Computed properties of Fe2GaAs (P21)

The starting structure is that of CoGe (P2_13), with Co replaced by Fe and Ge replaced by equal parts of Ga and As in one ordered arrangement.

We optimised the atoms and lattice with plane-wave LDA in VASP, keeping the symmetry. We then ran PBE (GPAW) on the result. For comparison we relaxed it with the machine-learned potential MACE-MPA-0.

Computing times, on virtual CPUs of a shared server
Method | k-points | One run
LDA (VASP) | 9×9×9 | not given
PBE (GPAW) | 9×9×9 | 3.8 min on 4 CPUs
MACE-MPA-0 | n/a | under 1 s on 1 CPU
One run is the wall time to compute the 8-atom cell from scratch, at fixed geometry with those k-points, plus any analysis of its bands, orbitals and charges, which differs between methods.

The properties listed below are for a state with no moment on Fe. The density of states is a broadened average over interpolated bands, and can be 20% or more from the value at the Fermi level itself.

The crystal is monoclinic (P21). Its primitive cell in fractional coordinates:
a, b, c = 4.541, 4.54, 4.587 Å; α, β, γ = 90°, 87.77°, 90°
Fe 0.8925 0.8682 0.1378
Fe 0.6256 0.6363 0.6277
Fe 0.1075 0.3682 0.8622
Fe 0.3744 0.1363 0.3723
Ga 0.5831 0.1592 0.8471
Ga 0.4169 0.6592 0.1529
As 0.9051 0.3363 0.3277
As 0.0949 0.8363 0.6723

Property | Method and value
Formation energy (eV/atom) | LDA gives −0.249, MACE-MPA-0 gives −0.078
Volume per atom (Å³) | LDA gives 11.81, MACE-MPA-0 gives 12.87
Bulk modulus (GPa) | MACE-MPA-0 gives 115
Density of states at E_F (states/eV per atom) | LDA gives 1.12, PBE gives 0.99

It has no band gap in LDA, and the states at the Fermi level are mainly Fe d. In Quantum ESPRESSO, LDA gives a formation energy of −0.193 eV/atom.

At 0 K, MACE-MPA-0 finds no imaginary vibration in a supercell of 64 atoms.